Relaxed structures: EuAg2Si2

In EuAg2Si2, every Eu atom was replaced by Sc or La. Each began in the structure of EuAg2Si2, and the atoms and the lattice relaxed within its symmetry.

EuAg2Si2 (I4/mmm), spin-polarized, relaxed in PBEsol+U (VASP):
{"group": "I4/mmm", "cell": {"a": 4.274, "c": 10.435}, "sites": [["Ag", "4d", 0, 0.5, 0.25], ["Eu", "2a", 0, 0, 0], ["Si", "4e", 0, 0, 0.3889]]}

EuAg2Si2 (I4/mmm), spin-polarized, relaxed in optPBE-vdW (VASP):
{"group": "I4/mmm", "cell": {"a": 4.32, "c": 10.662}, "sites": [["Ag", "4d", 0, 0.5, 0.25], ["Eu", "2a", 0, 0, 0], ["Si", "4e", 0, 0, 0.3913]]}

EuAg2Si2 (I4/mmm), spin-polarized, relaxed in r2SCAN (our DFT code):
{"group": "I4/mmm", "cell": {"a": 4.288, "c": 10.561}, "sites": [["Ag", "4d", 0, 0.5, 0.25], ["Eu", "2a", 0, 0, 0], ["Si", "4e", 0, 0, 0.3907]]}

EuAg2Si2 (I4/mmm), spin-polarized, relaxed in HSE06 (our DFT code):
{"group": "I4/mmm", "cell": {"a": 4.337, "c": 10.548}, "sites": [["Ag", "4d", 0, 0.5, 0.25], ["Eu", "2a", 0, 0, 0], ["Si", "4e", 0, 0, 0.3908]]}

ScAg2Si2 (I4/mmm), relaxed in PBEsol (our DFT code):
{"group": "I4/mmm", "cell": {"a": 3.976, "c": 10.747}, "sites": [["Ag", "4d", 0, 0.5, 0.25], ["Sc", "2a", 0, 0, 0], ["Si", "4e", 0, 0, 0.396]]}

ScAg2Si2 (I4/mmm), relaxed in PBEsol+U (VASP):
{"group": "I4/mmm", "cell": {"a": 3.974, "c": 10.758}, "sites": [["Ag", "4d", 0, 0.5, 0.25], ["Sc", "2a", 0, 0, 0], ["Si", "4e", 0, 0, 0.396]]}

ScAg2Si2 (I4/mmm), relaxed in optPBE-vdW (VASP):
{"group": "I4/mmm", "cell": {"a": 4.041, "c": 10.977}, "sites": [["Ag", "4d", 0, 0.5, 0.25], ["Sc", "2a", 0, 0, 0], ["Si", "4e", 0, 0, 0.3975]]}

ScAg2Si2 (I4/mmm), relaxed in HSE06 (our DFT code):
{"group": "I4/mmm", "cell": {"a": 4.004, "c": 10.888}, "sites": [["Ag", "4d", 0, 0.5, 0.25], ["Sc", "2a", 0, 0, 0], ["Si", "4e", 0, 0, 0.3974]]}

LaAg2Si2 (I4/mmm), relaxed in PBEsol (our DFT code):
{"group": "I4/mmm", "cell": {"a": 4.259, "c": 10.525}, "sites": [["Ag", "4d", 0, 0.5, 0.25], ["La", "2a", 0, 0, 0], ["Si", "4e", 0, 0, 0.3888]]}

LaAg2Si2 (I4/mmm), relaxed in PBEsol+U (VASP):
{"group": "I4/mmm", "cell": {"a": 4.257, "c": 10.53}, "sites": [["Ag", "4d", 0, 0.5, 0.25], ["La", "2a", 0, 0, 0], ["Si", "4e", 0, 0, 0.3888]]}

ScAg2Si2 (I4/mmm), held on the lattice of EuAg2Si2, relaxed in PBEsol (our DFT code):
{"group": "I4/mmm", "cell": {"a": 4.218, "c": 10.478}, "sites": [["Ag", "4d", 0, 0.5, 0.25], ["Sc", "2a", 0, 0, 0], ["Si", "4e", 0, 0, 0.3912]]}

ScAg2Si2 (I4/mmm), held on the lattice of EuAg2Si2, relaxed in PBEsol+U (VASP):
{"group": "I4/mmm", "cell": {"a": 4.273, "c": 10.435}, "sites": [["Ag", "4d", 0, 0.5, 0.25], ["Sc", "2a", 0, 0, 0], ["Si", "4e", 0, 0, 0.3901]]}

ScAg2Si2 (I4/mmm), held on the lattice of EuAg2Si2, relaxed in r2SCAN (our DFT code):
{"group": "I4/mmm", "cell": {"a": 4.288, "c": 10.561}, "sites": [["Ag", "4d", 0, 0.5, 0.25], ["Sc", "2a", 0, 0, 0], ["Si", "4e", 0, 0, 0.392]]}

ScAg2Si2 (I4/mmm), held on the lattice of EuAg2Si2, relaxed in HSE06 (our DFT code):
{"group": "I4/mmm", "cell": {"a": 4.337, "c": 10.548}, "sites": [["Ag", "4d", 0, 0.5, 0.25], ["Sc", "2a", 0, 0, 0], ["Si", "4e", 0, 0, 0.3917]]}
